Relaxed structures: Ge3Si5

One point defect at a time was put into Ge3Si5: Si vacancy (site 4 of 5); Ge vacancy (site 1 of 3); H interstitial. The perfect cell has 32 atoms. Its lattice was held, and the atoms relaxed.

A neutral Si vacancy (site 4 of 5) in Ge3Si5 (P3m1), 32-atom cell, spin-polarized, relaxed in PBE (GPAW):
{"group": "P3m1", "cell": {"a": 7.853, "c": 12.971}, "sites": [["Ge", "1a", 0, 0, 0.7859], ["Ge", "1c", "2/3", "1/3", 0.2184], ["Ge", "1c", "2/3", "1/3", 0.7153], ["Ge", "3d", 0.0009, 0.5005, 0.7836], ["Ge", "3d", 0.1654, 0.3308, 0.7122], ["Ge", "3d", 0.1654, 0.3308, 0.2244], ["Si", "1a", 0, 0, 0.4492], ["Si", "1a", 0, 0, 0.9746], ["Si", "1c", "2/3", "1/3", 0.0296], ["Si", "1c", "2/3", "1/3", 0.5278], ["Si", "3d", 0.0012, 0.5006, 0.9728], ["Si", "3d", 0.1629, 0.3258, 0.5221], ["Si", "3d", 0.1671, 0.3342, 0.0344], ["Si", "3d", 0.5001, 0.0002, 0.4692], ["Si", "3d", 0.5014, 0.0027, 0.2864]]}

A neutral Ge vacancy (site 1 of 3) in Ge3Si5 (P3m1), 32-atom cell, spin-polarized, relaxed in PBE (GPAW):
{"group": "P3m1", "cell": {"a": 7.853, "c": 12.971}, "sites": [["Ge", "1a", 0, 0, 0.7836], ["Ge", "1c", "2/3", "1/3", 0.2199], ["Ge", "3d", 0.1669, 0.3338, 0.2199], ["Ge", "3d", 0.1677, 0.3355, 0.716], ["Ge", "3d", 0.5132, 0.0264, 0.7781], ["Si", "1a", 0, 0, 0.2834], ["Si", "1a", 0, 0, 0.4674], ["Si", "1a", 0, 0, 0.9726], ["Si", "1c", "2/3", "1/3", 0.0314], ["Si", "1c", "2/3", "1/3", 0.5335], ["Si", "3d", 0.1659, 0.3318, 0.5281], ["Si", "3d", 0.1673, 0.3347, 0.0293], ["Si", "3d", 0.5007, 0.0013, 0.9688], ["Si", "3d", 0.5008, 0.0015, 0.2856], ["Si", "3d", 0.5009, 0.0019, 0.4719]]}

A neutral H interstitial in Ge3Si5 (P3m1), 32-atom cell, relaxed in PBE (GPAW):
33
Lattice="6.8009 3.9265 0 -6.8009 3.9265 0 0 0 12.9711" pbc="T T T"
H 2.289 5.905 0.002
Si -0.023 0.069 0.428
Si 3.401 1.978 0.419
Si -0.023 3.888 0.428
Si -2.973 1.978 0.532
Ge 0.006 0.016 2.858
Ge -3.344 1.978 2.909
Ge 3.412 1.978 2.855
Ge 0.006 3.94 2.858
Si 1.144 1.978 3.672
Si 4.551 3.927 3.71
Si -2.25 3.956 3.71
Si 1.155 5.905 3.653
Si 1.135 1.978 6.05
Si 1.138 5.905 6.045
Si -2.27 3.943 6.083
Si 4.531 3.94 6.083
Si 0.001 0.017 6.808
Si -3.408 1.978 6.848
Si 3.397 1.978 6.839
Si 0.001 3.94 6.808
Ge -0.025 0.043 9.238
Ge -0.025 3.914 9.238
Ge 3.393 1.978 9.275
Ge 3.354 5.905 9.302
Ge 1.048 5.905 10.112
Ge 1.129 1.978 10.169
Ge -2.28 3.938 10.162
Ge 4.521 3.946 10.162
Si 0.739 5.905 12.497
Si 1.142 1.978 12.603
Si 4.57 3.886 12.591
Si -2.231 3.997 12.591
